Relaxed structures: GaAlO3

The amount of N in GaAlO3 was varied, by putting it in place of one O atom (next to 3 Ga) in cells of 30, 20 and 10 atoms. In each cell the atoms and the lattice relaxed.

N substituting for O (next to 3 Ga) in GaAlO3 (Cm), 5.56% N, spin-polarized, relaxed in PBEsol (VASP):
30
Lattice="-1.3452 2.9877 5.569 -4.7069 1.4942 -5.59 -6.0524 -4.4825 -0.0204" pbc="T T T"
O -5.158 0.004 -4.184
Ga -9.254 -1.48 -3.843
O -7.335 -1.492 -3.144
O -9.371 -0.003 -2.457
O -3.317 1.496 -2.369
Al -7.559 -2.988 -1.771
Al -7.543 0.003 -1.782
O -5.714 0.003 -1.472
O -5.724 2.974 -1.5
Ga -4.716 -1.494 -1.157
Ga -10.773 -0.003 -1.233
Ga -4.709 1.496 -1.145
O -7.847 -1.479 -0.624
O -1.777 -0.004 -0.608
O -7.852 1.482 -0.621
O -4.171 -1.473 0.583
N -10.296 -0.005 0.563
O -4.179 1.476 0.602
Al -7.431 -1.495 1.108
Al -1.393 0 1.13
Al -7.427 1.494 1.112
O -6.502 -2.992 1.376
O -6.497 -0.002 1.38
Ga -4.563 -0.002 1.748
Ga -4.552 2.975 1.766
O -8.682 -1.494 2.423
O -2.643 -0.003 2.448
O -4.667 1.493 3.165
Al -2.847 1.49 3.816
O -7.068 0.01 4.068

N substituting for O (next to 3 Ga) in GaAlO3 (Cm), 8.33% N, spin-polarized, relaxed in PBEsol (VASP):
20
Lattice="0.0007 -5.983 -0.0001 6.0587 1.495 0.0316 -1.3365 -2.9912 5.576" pbc="T T T"
O 1.877 -2.991 0.618
N 1.812 0 0.606
Al 4.682 -4.488 1.167
Al 4.686 -1.496 1.161
O 5.613 -2.994 1.43
O 5.616 0.002 1.438
Ga 1.512 -4.479 1.78
Ga 1.513 -1.504 1.78
O 3.427 -4.492 2.479
O 3.436 -1.492 2.48
O 1.395 -5.986 3.232
O 1.403 -2.99 3.166
Al 3.226 -2.992 3.844
Al 3.206 -5.983 3.853
O 5.04 -5.977 4.133
O 5.054 -2.999 4.119
Ga -0.004 -2.989 4.386
Ga -0.006 -5.985 4.455
O 2.93 -7.494 5.006
O 2.929 -4.473 5.005

N substituting for O (next to 3 Ga) in GaAlO3 (Cm), 16.7% N, spin-polarized, relaxed in PBEsol (VASP):
10
Lattice="0 3.005 0 -1.3034 0 5.5952 6.0725 -1.5025 0.0712" pbc="T T T"
N 1.811 0 0.622
Al 4.723 1.503 1.206
O 5.645 0 1.472
Ga 1.56 1.503 1.804
O 3.466 1.503 2.52
O 1.432 0 3.239
Al 3.24 0 3.896
O 5.071 0 4.147
Ga 0.001 0 4.429
O 2.968 1.503 5.068
